AsPSe3 (C2/m)

The starting structure is that of As2Se3 (C2/m), with 1/2 of the As replaced by P in one ordered arrangement.

How was it computed?
VASP relaxed the cell in PBE+D3(BJ), with PBE PAW potentials (P, As, Se), a 370 eV cutoff, Gaussian smearing of 0.02 eV. That geometry also served for the hybrid HSE06@PBE (GPAW). A copy was also relaxed with the machine-learned potential PET-OMAD-S+D3(BJ).

Computing times, on virtual CPUs of a shared server
Method | k-points | One run
PBE+D3(BJ) (VASP) | 7×7×3 | not given
r2SCAN+rVV10 (VASP) | 7×7×3 | not given
HSE06@PBE (GPAW) | 4×4×2 | 2.9 min on 2 CPUs
PET-OMAD-S+D3(BJ) | n/a | under 1 s on 1 CPU
One run is the wall time to compute the 10-atom cell from scratch, at fixed geometry with those k-points, plus any analysis of its bands, orbitals and charges, which differs between methods.

The HSE06@PBE k-mesh misses a band edge, which was reached by a step of 0.41 eV along the PBE+D3(BJ) bands. The formation energy's elemental references include orthorhombic P.

Where are the atoms?
The crystal is monoclinic (C2/m). Its primitive cell in POSCAR format:
AsPSe3
1.0
0 -3.6562 0
-6.6122 1.8281 0.0633
0.6489 0 -9.0043
P As Se
2 2 6
Direct
0.2057 0.4114 0.1398
0.7943 0.5886 0.8602
0.6135 0.227 0.4398
0.3865 0.773 0.5602
0.0323 0.0646 0.2771
0.9677 0.9354 0.7229
0.7792 0.5583 0.3306
0.2208 0.4417 0.6694
0.3671 0.7343 0.0294
0.6329 0.2657 0.9706

What does the calculation predict?
Method | Band gap (eV) | Formation energy (eV/atom) | Volume per atom (Å³) | Bulk modulus (GPa)
PBE+D3(BJ) | 0.25 | −0.063 | 21.75 | 34
HSE06@PBE | 0.69 | n/a | n/a | n/a
PET-OMAD-S+D3(BJ) | n/a | −0.082 | 20.22 | 49

Local-orbital optB88-vdW in the program CP2K disagrees on the volume per atom, giving 24.14 Å³.

What is known of its stability?
At 0 K, PBE+D3(BJ) finds no imaginary vibration at the zone centre.